Relaxed structures: Ge5Si2C

In Ge5Si2C, every Ge atom was replaced by Sn or Pb. Each began in the structure of Ge5Si2C, and the atoms and the lattice relaxed within its symmetry.

Ge5Si2C (Cmm2), relaxed in MS-B86bl (VASP):
{"group": "Cmm2", "cell": {"a": 7.487, "b": 7.555, "c": 5.365}, "sites": [["C", "2a", 0, 0, 0.5076], ["Ge", "2b", 0, 0.5, 0.516], ["Ge", "4c", 0.25, 0.25, 0.9898], ["Ge", "4e", 0, 0.2314, 0.2751], ["Si", "4d", 0.2186, 0, 0.7233]]}

Ge5Si2C (Cmm2), relaxed in rSCAN (VASP):
{"group": "Cmm2", "cell": {"a": 7.506, "b": 7.577, "c": 5.333}, "sites": [["C", "2a", 0, 0, 0.5103], ["Ge", "2b", 0, 0.5, 0.5121], ["Ge", "4c", 0.25, 0.25, 0.9905], ["Ge", "4e", 0, 0.2285, 0.2751], ["Si", "4d", 0.22, 0, 0.7232]]}

Ge5Si2C (Cmm2), relaxed in HSEsol (our DFT code):
{"group": "Cmm2", "cell": {"a": 7.445, "b": 7.501, "c": 5.282}, "sites": [["C", "2a", 0, 0, 0.508], ["Ge", "2b", 0, 0.5, 0.5119], ["Ge", "4c", 0.25, 0.25, 0.9913], ["Ge", "4e", 0, 0.2275, 0.2759], ["Si", "4d", 0.2198, 0, 0.7228]]}

Ge5Si2C (Cmm2), relaxed in optB88-vdW (CP2K):
{"group": "Cmm2", "cell": {"a": 7.591, "b": 7.693, "c": 5.413}, "sites": [["C", "2a", 0, 0, 0.5136], ["Ge", "2b", 0, 0.5, 0.5113], ["Ge", "4c", 0.25, 0.25, 0.9891], ["Ge", "4e", 0, 0.2291, 0.275], ["Si", "4d", 0.2197, 0, 0.7235]]}

Sn5Si2C (Cmm2), unstable to distortion according to a learned potential, relaxed in PBEsol (our DFT code):
{"group": "Cmm2", "cell": {"a": 7.246, "b": 8.571, "c": 6.462}, "sites": [["C", "2a", 0, 0, 0.5505], ["Si", "4d", 0.2109, 0, 0.7185], ["Sn", "2b", 0, 0.5, 0.4938], ["Sn", "4c", 0.25, 0.25, 0.9501], ["Sn", "4e", 0, 0.1997, 0.3093]]}

Sn5Si2C (Cmm2), unstable to distortion according to a learned potential, relaxed in MS-B86bl (VASP):
{"group": "Cmm2", "cell": {"a": 7.272, "b": 8.627, "c": 6.524}, "sites": [["C", "2a", 0, 0, 0.5575], ["Si", "4d", 0.2136, 0, 0.7189], ["Sn", "2b", 0, 0.5, 0.4886], ["Sn", "4c", 0.25, 0.25, 0.9501], ["Sn", "4e", 0, 0.1982, 0.308]]}

Sn5Si2C (Cmm2), unstable to distortion according to a learned potential, relaxed in HSEsol (our DFT code):
{"group": "Cmm2", "cell": {"a": 7.251, "b": 8.482, "c": 6.407}, "sites": [["C", "2a", 0, 0, 0.5464], ["Si", "4d", 0.2094, 0, 0.7186], ["Sn", "2b", 0, 0.5, 0.4982], ["Sn", "4c", 0.25, 0.25, 0.9513], ["Sn", "4e", 0, 0.2016, 0.3077]]}

Sn5Si2C (Cmm2), unstable to distortion according to a learned potential, relaxed in HSE06 (our DFT code):
{"group": "Cmm2", "cell": {"a": 7.292, "b": 8.564, "c": 6.48}, "sites": [["C", "2a", 0, 0, 0.5485], ["Si", "4d", 0.2091, 0, 0.7181], ["Sn", "2b", 0, 0.5, 0.4984], ["Sn", "4c", 0.25, 0.25, 0.9499], ["Sn", "4e", 0, 0.2011, 0.3085]]}

Pb5Si2C (Cmm2), unstable to distortion according to a learned potential, relaxed in PBEsol (our DFT code):
{"group": "Cmm2", "cell": {"a": 6.807, "b": 10.807, "c": 5.639}, "sites": [["C", "2a", 0, 0, 0.6251], ["Pb", "2b", 0, 0.5, 0.2614], ["Pb", "4c", 0.25, 0.25, 0.9321], ["Pb", "4e", 0, 0.2033, 0.4287], ["Si", "4d", 0.2405, 0.5, 0.6959]]}

Pb5Si2C (Cmm2), unstable to distortion according to a learned potential, relaxed in MS-B86bl (VASP):
{"group": "Cmm2", "cell": {"a": 6.958, "b": 11.012, "c": 5.631}, "sites": [["C", "2a", 0, 0, 0.6208], ["Pb", "2b", 0, 0.5, 0.2653], ["Pb", "4c", 0.25, 0.25, 0.9339], ["Pb", "4e", 0, 0.2067, 0.433], ["Si", "4d", 0.2474, 0.5, 0.69]]}

Pb5Si2C (Cmm2), unstable to distortion according to a learned potential, relaxed in rSCAN (VASP):
{"group": "Cmm2", "cell": {"a": 7.059, "b": 11.131, "c": 5.557}, "sites": [["C", "2a", 0, 0, 0.6171], ["Pb", "2b", 0, 0.5, 0.2806], ["Pb", "4c", 0.25, 0.25, 0.9295], ["Pb", "4e", 0, 0.2038, 0.4282], ["Si", "4d", 0.2461, 0, 0.6934]]}

Pb5Si2C (Cmm2), unstable to distortion according to a learned potential, relaxed in HSEsol (our DFT code):
{"group": "Cmm2", "cell": {"a": 6.842, "b": 10.861, "c": 5.563}, "sites": [["C", "2a", 0, 0, 0.6179], ["Pb", "2b", 0, 0.5, 0.2708], ["Pb", "4c", 0.25, 0.25, 0.9308], ["Pb", "4e", 0, 0.2021, 0.428], ["Si", "4d", 0.2453, 0.5, 0.6969]]}

Pb5Si2C (Cmm2), unstable to distortion according to a learned potential, relaxed in HSE06 (our DFT code):
{"group": "Cmm2", "cell": {"a": 6.938, "b": 11.062, "c": 5.622}, "sites": [["C", "2a", 0, 0, 0.6174], ["Pb", "2b", 0, 0.5, 0.2682], ["Pb", "4c", 0.25, 0.25, 0.9328], ["Pb", "4e", 0, 0.2026, 0.4333], ["Si", "4d", 0.2484, 0.5, 0.6911]]}

Pb5Si2C (Cmm2), unstable to distortion according to a learned potential, relaxed in optB88-vdW (CP2K):
{"group": "Cmm2", "cell": {"a": 7.15, "b": 11.396, "c": 5.817}, "sites": [["C", "2a", 0, 0, 0.6297], ["Pb", "2b", 0, 0.5, 0.3172], ["Pb", "4c", 0.25, 0.25, 0.9126], ["Pb", "4e", 0, 0.1951, 0.4044], ["Si", "4d", 0.243, 0, 0.7096]]}
